Relaxed structures: AlB5N3P3

Biaxial strain was applied to AlB5N3P3 in the (001) plane. Positive strain is tensile. Indices refer to the conventional cell of the ordered crystal (Cm). The atoms and the rest of the lattice relaxed, so that the only stress is the imposed one.

AlB5N3P3 (Cm), -0.8% biaxial strain in the (001) plane, relaxed in PBE+D3(BJ) (VASP):
{"group": "Cm", "cell": {"a": 12.704, "b": 2.905, "c": 9.01, "beta": 122.31}, "sites": [["Al", "2a", 0.0719, 0, 0.586], ["B", "2a", 0.0504, 0, 0.0802], ["B", "2a", 0.2029, 0.5, 0.9008], ["B", "2a", 0.2074, 0.5, 0.3439], ["B", "2a", 0.3244, 0, 0.1799], ["B", "2a", 0.3581, 0, 0.7113], ["N", "2a", 0.0925, 0.5, 0.1579], ["N", "2a", 0.1126, 0.5, 0.7215], ["N", "2a", 0.2467, 0, 0.9959], ["P", "2a", 0.2157, 0, 0.4828], ["P", "2a", 0.3651, 0.5, 0.3292], ["P", "2a", 0.4191, 0.5, 0.844]]}

AlB5N3P3 (Cm), -1.6% biaxial strain in the (001) plane, relaxed in PBE+D3(BJ) (VASP):
{"group": "Cm", "cell": {"a": 12.602, "b": 2.881, "c": 9.033, "beta": 122.18}, "sites": [["Al", "2a", 0.0721, 0, 0.5854], ["B", "2a", 0.0495, 0, 0.0817], ["B", "2a", 0.2022, 0.5, 0.8999], ["B", "2a", 0.2081, 0.5, 0.344], ["B", "2a", 0.3244, 0, 0.1781], ["B", "2a", 0.3599, 0, 0.7117], ["N", "2a", 0.0918, 0.5, 0.1594], ["N", "2a", 0.1115, 0.5, 0.7211], ["N", "2a", 0.246, 0, 0.9949], ["P", "2a", 0.2174, 0, 0.4837], ["P", "2a", 0.3656, 0.5, 0.3276], ["P", "2a", 0.4183, 0.5, 0.8459]]}

AlB5N3P3 (Cm), -2.4% biaxial strain in the (001) plane, relaxed in PBE+D3(BJ) (VASP):
{"group": "Cm", "cell": {"a": 12.5, "b": 2.858, "c": 9.054, "beta": 122.05}, "sites": [["Al", "2a", 0.0723, 0, 0.5845], ["B", "2a", 0.0486, 0, 0.0833], ["B", "2a", 0.2014, 0.5, 0.8988], ["B", "2a", 0.2089, 0.5, 0.3442], ["B", "2a", 0.3244, 0, 0.1761], ["B", "2a", 0.3619, 0, 0.7124], ["N", "2a", 0.0911, 0.5, 0.1612], ["N", "2a", 0.1102, 0.5, 0.7206], ["N", "2a", 0.2451, 0, 0.9937], ["P", "2a", 0.2194, 0, 0.4849], ["P", "2a", 0.3661, 0.5, 0.3258], ["P", "2a", 0.4173, 0.5, 0.848]]}

AlB5N3P3 (Cm), -2.4% biaxial strain in the (001) plane, other dimensions held, relaxed in PBE+D3(BJ) (VASP):
{"group": "Cm", "cell": {"a": 12.5, "b": 2.858, "c": 8.928, "beta": 121.85}, "sites": [["Al", "2a", 0.071, 0, 0.5868], ["B", "2a", 0.0492, 0, 0.0792], ["B", "2a", 0.2043, 0.5, 0.9023], ["B", "2a", 0.2071, 0.5, 0.342], ["B", "2a", 0.3276, 0, 0.1806], ["B", "2a", 0.3584, 0, 0.7086], ["N", "2a", 0.0914, 0.5, 0.1567], ["N", "2a", 0.1107, 0.5, 0.7239], ["N", "2a", 0.2488, 0, 0.9967], ["P", "2a", 0.2149, 0, 0.482], ["P", "2a", 0.3666, 0.5, 0.3305], ["P", "2a", 0.4168, 0.5, 0.844]]}
